Relaxed structures: AlN

A uniaxial stress strained AlN along [11-20]. Positive strain is tensile. The atoms and the rest of the lattice relaxed, so that the only stress is the imposed one.

AlN (P63mc), -0.75% uniaxial strain along [11-20], relaxed in rSCAN (VASP):
{"group": "Cmc2_1", "cell": {"a": 3.078, "b": 5.383, "c": 4.975}, "sites": [["Al", "4a", 0, 0.3336, 0.5005], ["N", "4a", 0, 0.3342, 0.1195]]}

AlN (P63mc), -1.5% uniaxial strain along [11-20], relaxed in PBEsol (Quantum ESPRESSO):
{"group": "Cmc2_1", "cell": {"a": 3.068, "b": 5.419, "c": 5.004}, "sites": [["Al", "4a", 0, 0.3339, 0.5001], ["N", "4a", 0, 0.3352, 0.1199]]}

AlN (P63mc), -1.5% uniaxial strain along [11-20], relaxed in rSCAN (VASP):
{"group": "Cmc2_1", "cell": {"a": 3.055, "b": 5.394, "c": 4.982}, "sites": [["Al", "4a", 0, 0.3339, 0.5001], ["N", "4a", 0, 0.3351, 0.1199]]}

AlN (P63mc), -2.25% uniaxial strain along [11-20], relaxed in PBEsol (Quantum ESPRESSO):
{"group": "Cmc2_1", "cell": {"a": 3.045, "b": 5.431, "c": 5.011}, "sites": [["Al", "4a", 0, 0.3342, 0.4997], ["N", "4a", 0, 0.3361, 0.1203]]}

AlN (P63mc), -2.25% uniaxial strain along [11-20], relaxed in rSCAN (VASP):
{"group": "Cmc2_1", "cell": {"a": 3.031, "b": 5.405, "c": 4.988}, "sites": [["Al", "4a", 0, 0.3342, 0.4998], ["N", "4a", 0, 0.336, 0.1202]]}

AlN (P63mc), -2.25% uniaxial strain along [11-20], other dimensions held, relaxed in PBEsol (Quantum ESPRESSO):
{"group": "Cmc2_1", "cell": {"a": 3.045, "b": 5.395, "c": 4.989}, "sites": [["Al", "4a", 0, 0.3341, 0.4998], ["N", "4a", 0, 0.3355, 0.1202]]}

AlN (P63mc), -2.25% uniaxial strain along [11-20], other dimensions held, relaxed in rSCAN (VASP):
{"group": "Cmc2_1", "cell": {"a": 3.031, "b": 5.371, "c": 4.967}, "sites": [["Al", "4a", 0, 0.334, 0.4999], ["N", "4a", 0, 0.3355, 0.1201]]}
